Relaxed structures: CrRh3

Films of CrRh3 with (311) faces were cut to different thicknesses. Each has the bulk's composition, and bare surfaces. The in-plane lattice was held at the bulk's, and all atoms relaxed.

The (311) surface of CrRh3 (Pm-3m), 4.5 Å film, spin-polarized, relaxed in PBEsol:
16
Lattice="5.2874 0 0 -2.6437 8.7682 0 0 0 16.3847" pbc="T T F"
Rh 1.306 1.787 6.817
Rh 3.981 1.787 6.817
Rh 2.644 5.714 6.937
Cr 0 6.164 7.078
Rh -1.318 8.101 7.228
Rh 1.318 8.101 7.228
Rh 0 4.022 7.297
Cr 2.644 3.658 7.588
Cr 0 1.921 8.797
Rh 2.644 1.558 9.088
Rh -1.318 6.247 9.156
Rh 1.318 6.247 9.156
Cr 0 8.184 9.306
Rh 2.644 8.634 9.447
Rh 1.338 3.793 9.567
Rh 3.95 3.793 9.567

The (311) surface of CrRh3 (Pm-3m), 5.6 Å film, spin-polarized, relaxed in PBEsol:
20
Lattice="5.2874 0 0 -2.6437 8.7682 0 0 0 17.5129" pbc="T T F"
Rh 1.325 2.077 6.642
Rh 3.962 2.077 6.642
Rh 2.644 6.156 6.566
Cr 0 6.439 6.655
Rh 0 4.051 7.527
Rh -1.324 8.367 7.634
Rh 1.324 8.367 7.634
Cr 2.644 3.969 7.721
Cr 0 1.594 8.756
Rh 2.644 1.594 8.756
Rh -1.322 5.978 8.756
Rh 1.322 5.978 8.756
Cr 0 7.988 9.792
Rh 1.32 3.59 9.879
Rh 3.968 3.59 9.879
Rh 2.644 7.906 9.986
Rh 1.325 1.111 10.87
Rh 3.962 1.111 10.87
Cr 2.644 5.517 10.858
Rh 0 5.801 10.947

The (311) surface of CrRh3 (Pm-3m), 6.8 Å film, spin-polarized, relaxed in PBEsol:
24
Lattice="5.2874 0 0 -2.6437 8.7682 0 0 0 18.6411" pbc="T T F"
Rh 2.644 6.147 6.624
Rh 1.321 2.076 6.667
Rh 3.966 2.076 6.667
Cr 0 6.415 6.688
Rh 0 4.07 7.545
Cr 2.644 3.967 7.614
Rh -1.314 8.349 7.624
Rh 1.314 8.349 7.624
Rh 2.644 1.515 8.782
Cr 0 1.587 8.765
Rh -1.323 5.996 8.85
Rh 1.323 5.996 8.85
Rh 1.323 3.569 9.792
Rh 3.965 3.569 9.792
Cr 0 7.979 9.876
Rh 2.644 8.05 9.86
Rh 1.314 1.216 11.017
Rh 3.973 1.216 11.017
Cr 2.644 5.599 11.027
Rh 0 5.495 11.097
Cr 0 3.151 11.954
Rh 2.644 3.418 12.017
Rh -1.321 7.49 11.974
Rh 1.321 7.49 11.974
